Relaxed structures: Co4PtNi

One point defect at a time was put into Co4PtNi: Co vacancy (next to 11 Co and 1 Ni); Co-on-Ni antisite; Pt vacancy. The perfect cell has 36 atoms. Its lattice was held, and the atoms relaxed.

A neutral Co vacancy (next to 11 Co and 1 Ni) in Co4PtNi (Pmm2), 36-atom cell, spin-polarized, relaxed in PBEsol:
{"group": "Amm2", "cell": {"a": 7.663, "b": 6.969, "c": 15.248}, "sites": [["Co", "2b", 0.5, 0, 0.0101], ["Co", "2b", 0.5, 0, 0.1659], ["Co", "2b", 0.5, 0, 0.5117], ["Co", "4c", 0.1633, 0, 0.6666], ["Co", "4c", 0.1668, 0, 0.1664], ["Co", "4c", 0.1678, 0, 0.5101], ["Co", "4c", 0.1696, 0, 0.0106], ["Co", "4d", 0, 0.249, 0.0878], ["Co", "4d", 0, 0.2493, 0.2447], ["Co", "8f", 0.333, 0.2477, 0.7434], ["Co", "8f", 0.3345, 0.2475, 0.5889], ["Ni", "2b", 0.5, 0, 0.3244], ["Ni", "2b", 0.5, 0, 0.8197], ["Ni", "4c", 0.1682, 0, 0.8246], ["Ni", "4c", 0.1688, 0, 0.324], ["Pt", "4d", 0, 0.2499, 0.9174], ["Pt", "8f", 0.3337, 0.2494, 0.9171]]}

A neutral Co-on-Ni antisite in Co4PtNi (Pmm2), 36-atom cell, spin-polarized, relaxed in PBEsol:
{"group": "Amm2", "cell": {"a": 7.663, "b": 6.969, "c": 15.248}, "sites": [["Co", "2b", 0.5, 0, 0.009], ["Co", "2b", 0.5, 0, 0.1659], ["Co", "2b", 0.5, 0, 0.3229], ["Co", "2b", 0.5, 0, 0.5097], ["Co", "2b", 0.5, 0, 0.6662], ["Co", "4c", 0.166, 0, 0.0099], ["Co", "4c", 0.1666, 0, 0.5098], ["Co", "4c", 0.1667, 0, 0.6661], ["Co", "4c", 0.1667, 0, 0.1665], ["Co", "4d", 0, 0.2498, 0.5878], ["Co", "4d", 0, 0.2498, 0.2446], ["Co", "8f", 0.3335, 0.2495, 0.2448], ["Co", "8f", 0.3336, 0.2499, 0.0879], ["Ni", "2b", 0.5, 0, 0.8249], ["Ni", "4c", 0.1666, 0, 0.8247], ["Ni", "4c", 0.1681, 0, 0.3246], ["Pt", "4d", 0, 0.2496, 0.4173], ["Pt", "8f", 0.3333, 0.2493, 0.4171]]}

A neutral Pt vacancy in Co4PtNi (Pmm2), 36-atom cell, spin-polarized, relaxed in PBEsol:
{"group": "Amm2", "cell": {"a": 7.663, "b": 6.969, "c": 15.248}, "sites": [["Co", "2a", 0, 0, 0.3358], ["Co", "2a", 0, 0, 0.4944], ["Co", "2a", 0, 0, 0.8392], ["Co", "2a", 0, 0, 0.9949], ["Co", "4c", 0.3308, 0, 0.8365], ["Co", "4c", 0.3312, 0, 0.9953], ["Co", "4c", 0.3315, 0, 0.3373], ["Co", "4c", 0.3317, 0, 0.4952], ["Co", "4e", 0.5, 0.2486, 0.2589], ["Co", "4e", 0.5, 0.2492, 0.4162], ["Co", "8f", 0.162, 0.2462, 0.2579], ["Co", "8f", 0.1669, 0.2498, 0.4164], ["Ni", "4e", 0.5, 0.2479, 0.0756], ["Ni", "8f", 0.1622, 0.245, 0.0764], ["Pt", "2a", 0, 0, 0.667], ["Pt", "4c", 0.3232, 0, 0.1674], ["Pt", "4c", 0.3329, 0, 0.667]]}
